Crystal record: NaLiMgS2 (P3m1)

This crystal was derived from NaLiCdS2 (P3m1) by replacing Cd by Mg.

Method
The geometry is from PBE (our DFT code, 420 eV cutoff) under symmetry constraints. Single-point runs followed with the hybrid HSE06@PBE (GPAW). Values from the machine-learned potential SevenNet-0 and r2SCAN (our DFT code) follow a separate relaxation.

Computing times, on virtual CPUs of a shared Intel Xeon (Granite Rapids) server
Method | k-points | One run
PBE (our DFT code) | 8×8×4 | 7.3 s on 1 CPU
r2SCAN (our DFT code) | 8×8×4 | 21 s on 1 CPU
HSE06@PBE (GPAW) | 4×4×2 | not given
SevenNet-0 | n/a | under 1 s on 1 CPU
One run is the wall time to compute the 5-atom cell from scratch, at fixed geometry with those k-points, plus any analysis of its bands, orbitals and charges, which differs between methods.

The formation energy's elemental references include the S8 molecule.

Structure
The crystal is trigonal (P3m1). Its primitive cell in POSCAR format:
NaLiMgS2
1.0
4.0788 0 0
-2.0394 3.5323 0
0 0 6.9084
Li Na S Mg
1 1 2 1
Direct
0.6667 0.3333 0.6578
0.3333 0.6667 0.969
0.6667 0.3333 0.262
0 0 0.7312
0 0 0.3799

Properties
Property | PBE | HSE06@PBE | SevenNet-0 | r2SCAN
Band gap (eV) | 2.79 | 3.81 | n/a | 3.55
Formation energy (eV/atom) | −1.335 | n/a | −1.311 | −1.543
Volume per atom (Å³) | 19.91 | n/a | 20.07 | 19.46
Mean static permittivity | 8.7 | n/a | n/a | 7.8
Bulk modulus (GPa) | 36 | n/a | 30 | 40
Harmonic-mean electron mass (m_e) | 0.279 | n/a | n/a | 0.299
Long-wavelength refractive index | 1.98 | n/a | n/a | 1.91
Shear modulus (GPa) | 20 | n/a | 16 | 24
Debye temperature from elasticity (K) | 393 | n/a | 347 | 422
Highest TO phonon at Γ (cm⁻¹) | 391 | n/a | 348 | 410

In PBE the gap is direct; the valence edge is mainly S p; the conduction edge is mainly S s, Na s and Mg s.

Stability
At 0 K, PBE finds no imaginary vibration at the zone centre.